Relaxed structures: Hf2Ir2CoNiAl2

The amount of Ga in Hf2Ir2CoNiAl2 was varied, by putting it in place of one Al atom in cells of 32 and 16 atoms. In each cell the atoms and the lattice relaxed.

Hf2Ir2CoNiAl2 (P-4m2), spin-polarized, relaxed in HISS:
{"group": "P-4m2", "cell": {"a": 4.372, "c": 6.206}, "sites": [["Al", "2g", 0, 0.5, 0.7544], ["Co", "1a", 0, 0, 0], ["Hf", "2g", 0, 0.5, 0.2516], ["Ir", "1b", 0.5, 0.5, 0], ["Ir", "1d", 0, 0, 0.5], ["Ni", "1c", 0.5, 0.5, 0.5]]}

Hf2Ir2CoNiAl2 (P-4m2), spin-polarized, relaxed in HSE06:
{"group": "P-4m2", "cell": {"a": 4.382, "c": 6.222}, "sites": [["Al", "2g", 0, 0.5, 0.7542], ["Co", "1a", 0, 0, 0], ["Hf", "2g", 0, 0.5, 0.2513], ["Ir", "1b", 0.5, 0.5, 0], ["Ir", "1d", 0, 0, 0.5], ["Ni", "1c", 0.5, 0.5, 0.5]]}

Ga substituting for Al in Hf2Ir2CoNiAl2 (P-4m2), 12.5% Ga, spin-polarized, relaxed in PBEsol:
32
Lattice="0 8.7071 0 -8.7087 0 0 4.3543 4.3536 6.1674" pbc="T T T"
Co -4.354 0.006 0.004
Co -4.354 4.347 0.004
Ir -6.548 6.53 0.015
Ir -2.16 6.53 0.015
Hf -4.354 2.177 1.538
Hf 0 2.177 1.55
Al -6.532 4.353 1.54
Al -2.177 4.353 1.54
Hf -4.354 6.53 1.537
Hf 0 6.53 1.548
Al -6.532 8.707 1.54
Al -2.177 8.707 1.54
Ni -6.514 2.177 3.065
Ni -2.195 2.177 3.065
Ir -4.354 4.354 3.084
Ir 0 4.368 3.074
Ni -6.516 6.53 3.099
Ni -2.193 6.53 3.099
Ir -4.354 8.706 3.084
Ir 0 8.693 3.074
Hf -2.173 4.345 4.624
Hf 2.173 4.345 4.624
Al -4.354 6.53 4.628
Al 0 6.53 4.627
Hf -2.173 8.716 4.624
Hf 2.173 8.716 4.624
Al -4.354 10.884 4.628
Ga 0 10.884 4.628
Co -4.354 4.358 6.164
Ir -2.181 6.53 6.162
Ir 2.181 6.53 6.162
Co -4.354 8.702 6.164

Ga substituting for Al in Hf2Ir2CoNiAl2 (P-4m2), 12.5% Ga, spin-polarized, relaxed in r2SCAN (doubtful):
32
Lattice="0 8.7601 0 -8.7582 0 0 4.3791 4.3801 6.2003" pbc="T T T"
Co -4.379 0.006 0.005
Co -4.379 4.374 0.005
Ir -6.585 6.57 0.014
Ir -2.173 6.57 0.014
Hf -4.379 2.19 1.547
Al -6.569 4.382 1.543
Al -2.189 4.382 1.543
Hf -4.379 6.57 1.549
Al -6.569 8.758 1.543
Al -2.189 8.758 1.543
Hf 0 2.19 1.557
Hf 0 6.57 1.557
Ni -6.552 2.19 3.085
Ni -2.206 2.19 3.085
Ir -4.379 4.38 3.102
Ir 0 4.394 3.09
Ni -6.556 6.57 3.112
Ni -2.202 6.57 3.112
Ir 0 8.746 3.09
Ir -4.379 8.76 3.102
Hf -2.185 4.373 4.648
Hf 2.185 4.373 4.648
Hf -2.185 8.767 4.648
Hf 2.185 8.767 4.648
Al -4.379 6.57 4.657
Al 0 6.57 4.656
Al -4.379 10.95 4.659
Ga 0 10.95 4.659
Co -4.379 4.384 6.197
Ir -2.193 6.57 6.195
Ir 2.193 6.57 6.195
Co -4.379 8.756 6.197

Ga substituting for Al in Hf2Ir2CoNiAl2 (P-4m2), 25% Ga, spin-polarized, relaxed in PBEsol:
16
Lattice="-4.3623 4.3622 0 -4.3623 -4.3622 0 4.3623 0 6.1429" pbc="T T T"
Co -4.362 -4.345 0.001
Ir -6.516 -2.181 0.009
Ir -2.208 -2.181 0.009
Co -4.362 -0.018 0.001
Al -6.543 0 1.534
Al -2.181 0 1.534
Hf -4.362 2.181 1.512
Hf -4.362 -2.181 1.564
Ni -2.156 -2.181 3.07
Ir -4.362 0.027 3.062
Ir 0 -0.027 3.062
Ni -2.206 2.181 3.07
Al 0 -2.181 4.609
Hf -2.181 0 4.606
Hf 2.181 0 4.606
Ga 0 2.181 4.609

Ga substituting for Al in Hf2Ir2CoNiAl2 (P-4m2), 25% Ga, spin-polarized, relaxed in r2SCAN:
16
Lattice="-4.3833 4.3826 0 -4.3833 -4.3826 0 4.3833 0 6.1855" pbc="T T T"
Co -4.383 -4.367 0.001
Ir -6.548 -2.191 0.01
Ir -2.218 -2.191 0.01
Co -4.383 -0.016 0.001
Al -6.575 0 1.534
Al -2.192 0 1.534
Hf -4.383 2.191 1.529
Hf -4.383 -2.191 1.576
Ni -2.166 -2.191 3.089
Ir -4.383 0.028 3.082
Ir 0 -0.028 3.082
Ni -2.218 2.191 3.089
Hf -2.192 0 4.634
Hf 2.192 0 4.634
Al 0 -2.191 4.653
Ga 0 2.191 4.655
